Computed properties of Sb4AsPS4 (Cm)

This crystal was modelled from Sb2AsS2 (C2/m) by replacing 50% of the As by P in an ordered pattern.

PBEsol: plane-wave DFT (VASP), gave the structure
PET-OMAD-S: machine-learned potential, relaxed for itself

Computing times, on virtual CPUs of a shared server
Method | k-points | One run
PBEsol (VASP) | 8×8×3 | 4.1 min on 1 CPU
PET-OMAD-S | n/a | under 1 s on 1 CPU
One run is the wall time to compute the 10-atom cell from scratch, at fixed geometry with those k-points, plus any analysis of its bands, orbitals and charges, which differs between methods.

The formation energy's elemental references include orthorhombic P and the S8 molecule.

The crystal is monoclinic (Cm). Its primitive cell in fractional coordinates:
a, b, c = 5.613, 5.613, 12.081 Å; α, β, γ = 112.54°, 112.54°, 40.93°
S 0.6738 0.6738 0.0798
S 0.3257 0.3257 0.9183
S 0.5228 0.5228 0.7303
S 0.4752 0.4752 0.2683
P 0.1166 0.1166 0.5111
As 0.8882 0.8882 0.4954
Sb 0.2738 0.2738 0.3312
Sb 0.7235 0.7235 0.6659
Sb 0.9174 0.9174 0.1019
Sb 0.083 0.083 0.8978

Property | Method and value
Formation energy (eV/atom) | PBEsol gives −0.182, PET-OMAD-S gives −0.183
Volume per atom (Å³) | PBEsol gives 22.76, PET-OMAD-S gives 22.86
Bulk modulus (GPa) | PET-OMAD-S gives 34

It has no band gap in PBEsol.

At 0 K, PET-OMAD-S finds no imaginary vibration in a supercell of 40 atoms. Its PBEsol energy of mixing from Sb2AsS2 and Sb2PS2 in the C2/m structure is +4 meV/atom.